Relaxed structures: CdZnSeTe

A uniaxial stress strained CdZnSeTe along [11-20]. Positive strain is tensile. Indices refer to the conventional cell of the ordered crystal (P3m1). The atoms and the rest of the lattice relaxed, so that the only stress is the imposed one.

CdZnSeTe (P3m1), -0.8% uniaxial strain along [11-20], relaxed in PBEsol (VASP):
{"group": "Cm", "cell": {"a": 7.46, "b": 4.258, "c": 7.051, "beta": 90.04}, "sites": [["Cd", "2a", 0.1669, 0.5, 0.9898], ["Se", "2a", 0.3351, 0, 0.8597], ["Te", "2a", 0.1649, 0.5, 0.3873], ["Zn", "2a", 0.3331, 0, 0.5132]]}

CdZnSeTe (P3m1), +0.8% uniaxial strain along [11-20], relaxed in PBEsol (VASP):
{"group": "Cm", "cell": {"a": 7.408, "b": 4.327, "c": 7.029, "beta": 90.05}, "sites": [["Cd", "2a", 0.3337, 0, 0.9889], ["Se", "2a", 0.1686, 0.5, 0.8605], ["Te", "2a", 0.3314, 0, 0.388], ["Zn", "2a", 0.1663, 0.5, 0.5125]]}

CdZnSeTe (P3m1), +1.6% uniaxial strain along [11-20], relaxed in PBEsol (VASP):
{"group": "Cm", "cell": {"a": 7.382, "b": 4.361, "c": 7.017, "beta": 90.1}, "sites": [["Cd", "2a", 0.3342, 0, 0.9885], ["Se", "2a", 0.1706, 0.5, 0.861], ["Te", "2a", 0.3294, 0, 0.3883], ["Zn", "2a", 0.1658, 0.5, 0.5123]]}

CdZnSeTe (P3m1), +1.6% uniaxial strain along [11-20], other dimensions held, relaxed in PBEsol (VASP):
{"group": "Cm", "cell": {"a": 7.435, "b": 4.361, "c": 7.04, "beta": 90.0}, "sites": [["Cd", "2a", 0.3333, 0, 0.9882], ["Se", "2a", 0.169, 0.5, 0.861], ["Te", "2a", 0.3312, 0, 0.3884], ["Zn", "2a", 0.1665, 0.5, 0.5125]]}
